Cubic LaScZn2 from first principles

The starting structure is a calculated one from the Alexandria database (agm002735347).

r2SCAN: meta-GGA DFT (our DFT code), gave the structure
PBEsol: plane-wave DFT (our DFT code), relaxed for itself

Computing times, on virtual CPUs of a shared AMD EPYC server
Method | k-points | One run
r2SCAN (our DFT code) | 9×9×9 | 19 s on 1 CPU
PBEsol (our DFT code) | 9×9×9 | 14 s on 1 CPU
TPSS (VASP) | 9×9×9 | not given
HSE06 (our DFT code) | 7×7×7 | 39 s on 2 CPUs
HISS (our DFT code) | 7×7×7 | 39 s on 2 CPUs
One run is the wall time to compute the 4-atom cell from scratch, at fixed geometry with those k-points, plus any analysis of its bands, orbitals and charges, which differs between methods.

The plasma energy is the unscreened one, from the bands' slopes on the Fermi surface, which was sampled on a fine grid of its own, and not on the k-mesh. It is not the plasmon's energy, which is shifted by transitions between bands. Among metals that have been measured, Drude fits to optical data mostly come within 10% of such values for simple and noble metals. They are up to about 40% lower for transition metals and their compounds, and lower still for strongly correlated ones. The resistivity is only the part that phonons cause in a perfect, ordered crystal, by the Boltzmann equation with harmonic phonons and no thermal expansion. In tests, half of 74 compounds measured 1.1 to 2 times r2SCAN's value, or 1.2 to 2.1 times PBEsol's, in part from their defects. A quarter measured more, carbides often several times as much, and a few about a third less than was computed. With a mean free path under about 3 nm a real metal's resistivity begins to saturate. That is left out, and may be why PBEsol puts titanium's and vanadium's about 25% high. Vanadium's is 60% high in r2SCAN, which makes its coupling too strong.

Property | Method and value
Formation energy (eV/atom) | r2SCAN gives −0.301, PBEsol gives −0.260
Volume per atom (Å³) | r2SCAN gives 22.76, PBEsol gives 21.84
Resistivity from phonons at 300 K (mean over directions), in μΩ cm | PBEsol gives 104.2
Drude plasma energy (mean over directions), in eV | r2SCAN gives 3.75, PBEsol gives 3.58

It has no band gap in r2SCAN, and the states at the Fermi level are mainly Sc d and La d. It has none in HSE06 or HISS either.

At 0 K, r2SCAN finds no imaginary vibration in a supercell of 32 atoms.

The crystal is cubic, Fm-3m (No. 225), with a = 7.141 Å. Its sites are Sc 4b (0, 0, 1/2); Zn 8c (1/4, 1/4, 1/4); La 4a (0, 0, 0).